Computed properties of BaBiSe2Br (I4mm)

This crystal was modelled from BaBiO2Br (I4mm) by replacing O by Se.

We optimised the atoms and lattice with plane-wave PBEsol in Quantum ESPRESSO, keeping the symmetry. For comparison we relaxed it with the machine-learned potential SevenNet-l3i5.

Computing times, on virtual CPUs of a shared server
Method | k-points | One run
PBEsol (Quantum ESPRESSO) | 8×8×8 | 1.9 min on 8 CPUs
SCAN (VASP) | 8×8×8 | not given
HSE06 (VASP) | 5×5×5 | not given
SevenNet-l3i5 | n/a | under 1 s on 1 CPU
One run is the wall time to compute the 5-atom cell from scratch, at fixed geometry with those k-points, plus any analysis of its bands, orbitals and charges, which differs between methods.

A machine-learned potential finds that this structure, once disturbed, distorts and gains at least 125 meV per atom. The density of states is a broadened average over interpolated bands, and can be 20% or more from the value at the Fermi level itself. The formation energy's elemental references include the Br2 molecule.

Method | Formation energy (eV/atom) | Volume per atom (Å³) | Density of states at E_F (states/eV per atom) | Highest phonon at Γ (cm⁻¹)
PBEsol | −1.053 | 34.55 | 0.26 | n/a
SevenNet-l3i5 | −1.082 | 42.33 | n/a | 153

It has no band gap in PBEsol, and the states at the Fermi level are mainly Se p. BLYP in the program VASP has no result, as its relaxation didn't settle in 14 steps.

At 0 K, local-orbital PBE+D3(BJ) in the program CP2K finds almost no stiffness against one strain.

The crystal is tetragonal (I4mm). Its primitive cell in extended XYZ format, in Å:
5
Lattice="-4.851 0 0 0 4.851 0 2.4255 -2.4255 -7.3419" pbc="T T T"
Se -2.425 0 -3.738
Se 0 2.425 -3.738
Br -2.425 2.425 -0.583
Ba 0 0 -1.577
Bi -2.425 2.425 -5.047